Relaxed structures: MgCd2Te3

One point defect at a time was put into MgCd2Te3: Cd vacancy (site 1 of 2); Te vacancy (site 3 of 3). The perfect cell has 24 atoms. Its lattice was held, and the atoms relaxed.

MgCd2Te3 (P21), relaxed in r2SCAN:
{"group": "P2_1", "cell": {"a": 4.618, "b": 7.552, "c": 12.188, "beta": 100.92}, "sites": [["Cd", "2a", 0.2221, 0.9999, 0.4443], ["Cd", "2a", 0.4446, 0.4988, 0.8893], ["Mg", "2a", 0.1107, 0.501, 0.2213], ["Te", "2a", 0.1109, 0.1297, 0.2217], ["Te", "2a", 0.2209, 0.6235, 0.4418], ["Te", "2a", 0.4431, 0.1221, 0.8863]]}

MgCd2Te3 (P21), relaxed in PBEsol:
{"group": "P2_1", "cell": {"a": 4.58, "b": 7.487, "c": 12.085, "beta": 100.92}, "sites": [["Cd", "2a", 0.2221, 0.9998, 0.4444], ["Cd", "2a", 0.4444, 0.4989, 0.8889], ["Mg", "2a", 0.1108, 0.5011, 0.2214], ["Te", "2a", 0.111, 0.1278, 0.2218], ["Te", "2a", 0.2216, 0.6242, 0.443], ["Te", "2a", 0.4436, 0.1232, 0.8875]]}

A neutral Cd vacancy (site 1 of 2) in MgCd2Te3 (P21), 24-atom cell, spin-polarized, relaxed in r2SCAN:
23
Lattice="4.6177 0 7.5516 4.6177 0 -7.5516 2.3089 11.9677 0" pbc="T T T"
Te 4.624 2.65 -4.772
Te 6.971 6.601 -4.689
Cd 6.974 1.379 -3.774
Cd 4.607 5.329 -3.78
Mg 6.932 9.276 -3.794
Te 9.232 5.323 -1.083
Te 6.921 9.296 -0.972
Te 2.322 1.373 -0.92
Te 6.924 1.37 -0.913
Te 4.614 5.308 -0.933
Mg 4.622 2.675 0.049
Mg 9.241 2.714 -0.044
Cd 2.251 6.613 0.031
Cd 6.978 6.614 0.033
Cd 9.237 10.639 -0.003
Cd 4.619 10.652 0.013
Te 4.629 2.797 2.862
Te 6.846 6.563 2.864
Te 4.632 10.622 2.866
Te 9.222 10.604 2.855
Cd 6.895 1.364 3.769
Mg 6.921 9.236 3.753
Te 6.935 9.297 6.58

A neutral Cd vacancy (site 1 of 2) in MgCd2Te3 (P21), 24-atom cell, spin-polarized, relaxed in PBEsol (doubtful):
23
Lattice="4.5804 0 7.487 4.5804 0 -7.487 2.2902 11.866 0" pbc="T T T"
Te 4.583 2.653 -4.719
Te 7.041 6.458 -4.6
Cd 6.949 1.392 -3.775
Cd 4.581 5.349 -3.789
Mg 6.864 9.154 -3.778
Te 9.164 5.324 -1.135
Te 2.304 1.349 -0.941
Te 6.872 1.349 -0.931
Te 4.58 5.287 -0.943
Te 6.864 9.195 -0.947
Mg 9.172 2.726 -0.057
Cd 9.164 10.543 -0.009
Cd 4.58 10.555 0.008
Mg 4.588 2.652 0.078
Cd 2.223 6.534 0.091
Cd 6.94 6.535 0.084
Te 4.585 10.547 2.834
Te 9.136 10.518 2.822
Te 4.588 2.89 2.875
Te 6.691 6.428 2.881
Cd 6.796 1.371 3.699
Mg 6.851 9.121 3.709
Te 6.877 9.191 6.542

A neutral Te vacancy (site 3 of 3) in MgCd2Te3 (P21), 24-atom cell, relaxed in r2SCAN:
23
Lattice="4.6177 0 7.5516 4.6177 0 -7.5516 2.3089 11.9677 0" pbc="T T T"
Te 6.94 6.627 -4.712
Te 4.438 2.522 -4.541
Cd 6.923 1.291 -3.923
Mg 7.003 9.343 -3.932
Cd 4.606 5.267 -3.807
Cd 2.341 0.931 -2.842
Te 6.906 9.363 -1.104
Te 6.93 1.282 -1
Te 4.587 5.24 -0.923
Te 9.249 5.281 -0.91
Cd 4.631 11.199 -0.551
Cd 2.325 6.746 -0.002
Cd 6.897 6.727 -0.048
Cd 9.249 10.525 -0.002
Mg 4.981 2.767 0.259
Mg 8.825 2.82 0.279
Te 4.617 10.676 2.465
Te 6.901 6.649 2.813
Te 9.245 10.583 2.82
Te 4.8 2.489 3
Mg 6.86 9.354 3.614
Cd 4.617 5.215 3.753
Te 6.97 9.365 6.446

A neutral Te vacancy (site 3 of 3) in MgCd2Te3 (P21), 24-atom cell, relaxed in PBEsol:
23
Lattice="4.5804 0 7.487 4.5804 0 -7.487 2.2902 11.866 0" pbc="T T T"
Te 6.88 6.554 -4.676
Te 4.395 2.499 -4.467
Cd 6.881 1.295 -3.895
Mg 6.96 9.264 -3.899
Cd 4.562 5.226 -3.764
Cd 2.357 0.945 -2.809
Te 6.858 9.281 -1.076
Te 6.86 1.247 -1.015
Te 4.545 5.199 -0.913
Te 9.172 5.261 -0.921
Cd 4.619 11.103 -0.541
Cd 2.307 6.689 -0.005
Cd 6.838 6.656 -0.043
Cd 9.185 10.439 0.006
Mg 4.845 2.672 0.214
Mg 8.717 2.81 0.287
Te 4.586 10.609 2.414
Te 6.843 6.586 2.789
Te 9.18 10.527 2.808
Te 4.792 2.449 2.984
Mg 6.805 9.287 3.584
Cd 4.579 5.155 3.705
Te 6.936 9.3 6.411
